Hexagonal Ta4N2PAs from first principles

This crystal was modelled from V4N2PAs (P-6m2) by replacing V by Ta.

How was it computed?
PBEsol: plane-wave DFT, gave the structure
HSE06: hybrid DFT, relaxed for itself
MACE-MPA-0: machine-learned potential, relaxed for itself

Computing times, on virtual CPUs of a shared Intel Xeon server
Method | k-points | One run
PBEsol | 14×14×3 | 58 s on 1 CPU
r2SCAN | 14×14×3 | 89 s on 1 CPU
HSE06 | 13×13×3 | 76 s on 8 CPUs
MACE-MPA-0 | n/a | under 1 s on 1 CPU
One run is the wall time to compute the 8-atom cell from scratch, at fixed geometry with those k-points, plus any analysis of its bands, orbitals and charges, which differs between methods.

The formation energy's elemental references include orthorhombic P. HSE06 tends to make a metal's bands too wide and its moments too large, so a GGA is often nearer to measurement. The density of states is a broadened average over interpolated bands, and can be 20% or more from the value at the Fermi level itself.

Where are the atoms?
The crystal is hexagonal (P-6m2). Its primitive cell in POSCAR format:
Ta4N2PAs
1.0
3.2585 0 0
-1.6292 2.8219 0
0 0 11.6578
N P Ta As
2 1 4 1
Direct
0.6667 0.3333 0.2527
0.6667 0.3333 0.7473
0.3333 0.6667 0.5
0 0 0.3529
0 0 0.6471
0.3333 0.6667 0.1631
0.3333 0.6667 0.8369
0 0 0

What does the calculation predict?
Formation energy (eV/atom): PBEsol gives −0.793, HSE06 gives −0.728, MACE-MPA-0 gives −0.788
Volume per atom (Å³): PBEsol gives 13.40, HSE06 gives 13.53, MACE-MPA-0 gives 13.38
Bulk modulus (GPa): PBEsol gives 240, MACE-MPA-0 gives 266
Density of states at E_F (states/eV per atom): PBEsol gives 0.48, HSE06 gives 0.38
Shear modulus (GPa): PBEsol gives 93, MACE-MPA-0 gives 93
Debye temperature from elasticity (K): PBEsol gives 372, MACE-MPA-0 gives 372

It has no band gap in PBEsol, and the states at the Fermi level are mainly Ta d. It has none in HSE06 either.

What is known of its stability?
At 0 K, PBEsol finds an imaginary vibration in a supercell of 400 atoms, which may only come from too few k-points.